Relaxed structures: Sb3As

One point defect at a time was put into strained Sb3As: As vacancy; Sb vacancy; As interstitial. The perfect cell has 32 atoms. Its lattice was held, and the atoms relaxed.

Sb3As (R-3m), under +1.5% of biaxial strain in the (0001) plane, relaxed in PBE (VASP):
{"group": "R-3m", "cell": {"a": 8.64, "c": 11.19}, "sites": [["As", "6c", 0, 0, 0.2739], ["Sb", "18h", 0.0129, 0.5064, 0.2686]]}

A neutral As vacancy in Sb3As (R-3m), under +1.5% of biaxial strain in the (0001) plane, 32-atom cell, relaxed in PBE (VASP):
{"group": "R3m", "cell": {"a": 17.279, "c": 11.19}, "sites": [["As", "3a", 0, 0, 0.2703], ["As", "9b", 0.0014, 0.5007, 0.2721], ["As", "9b", 0.1669, 0.3337, 0.0594], ["Sb", "9b", 0.0786, 0.1571, 0.3992], ["Sb", "9b", 0.0881, 0.1762, 0.9348], ["Sb", "9b", 0.1309, 0.0654, 0.6208], ["Sb", "9b", 0.175, 0.0875, 0.0635], ["Sb", "18c", 0.006, 0.2508, 0.7273], ["Sb", "18c", 0.0861, 0.4113, 0.9316]]}

A neutral Sb vacancy in Sb3As (R-3m), under +1.5% of biaxial strain in the (0001) plane, 32-atom cell, relaxed in PBE (VASP):
31
Lattice="8.6396 -4.9881 3.7302 8.6396 4.9881 -3.7302 0 9.9761 3.7302" pbc="T T T"
Sb 15.178 1.213 -0.869
Sb 6.316 1.256 -0.844
Sb 10.71 8.867 -0.844
Sb 2.285 1.278 -0.744
Sb 10.911 1.319 -0.675
Sb 4.286 4.864 -0.699
Sb 12.953 4.856 -0.675
Sb 6.57 8.82 -0.699
Sb 8.676 12.346 -0.744
As 8.653 4.98 -0.614
As 13.026 2.455 0.62
As 4.318 2.464 0.66
Sb 6.568 6.184 0.742
As 8.665 9.992 0.66
Sb 8.569 2.573 0.758
Sb 10.696 6.257 0.758
As 8.686 -0.052 3.082
Sb 6.592 3.84 3.077
Sb 8.61 7.335 3.077
As 4.308 7.489 3.072
As 13.027 7.468 3.082
Sb 10.702 1.274 4.34
Sb 12.887 5.059 4.34
Sb 8.671 -2.458 4.451
Sb 6.595 1.168 4.461
Sb 4.247 5.118 4.461
Sb 2.244 8.681 4.469
Sb 6.331 8.727 4.461
Sb 10.926 8.669 4.461
Sb 15.104 8.684 4.451
As 8.434 5.107 4.592

A neutral As interstitial in Sb3As (R-3m), under +1.5% of biaxial strain in the (0001) plane, 32-atom cell, relaxed in PBE (VASP):
33
Lattice="8.6396 -4.9881 3.7302 8.6396 4.9881 -3.7302 0 9.9761 3.7302" pbc="T T T"
As 8.64 3.872 -1.317
Sb 8.64 12.345 -0.838
Sb 6.325 1.161 -0.676
Sb 10.954 1.161 -0.676
Sb 4.327 4.849 -0.725
Sb 12.952 4.849 -0.725
Sb 6.473 8.912 -0.706
Sb 10.807 8.912 -0.706
Sb 2.208 1.287 -0.611
Sb 15.071 1.287 -0.611
As 8.64 6.113 -0.54
As 8.64 10.046 0.643
As 4.311 2.461 0.732
As 12.968 2.461 0.732
Sb 8.64 2.171 0.87
Sb 6.286 6.436 0.911
Sb 10.993 6.436 0.911
Sb 6.608 3.825 2.894
Sb 10.671 3.825 2.894
As 8.64 0.119 2.971
As 4.449 7.418 3.035
Sb 8.64 7.374 2.999
As 12.831 7.418 3.035
As 8.64 4.992 4.342
Sb 6.58 1.254 4.379
Sb 10.699 1.254 4.379
Sb 8.64 -2.324 4.537
Sb 4.432 5.103 4.456
Sb 12.847 5.103 4.456
Sb 2.221 8.636 4.469
Sb 6.399 8.607 4.509
Sb 10.881 8.607 4.509
Sb 15.058 8.636 4.469
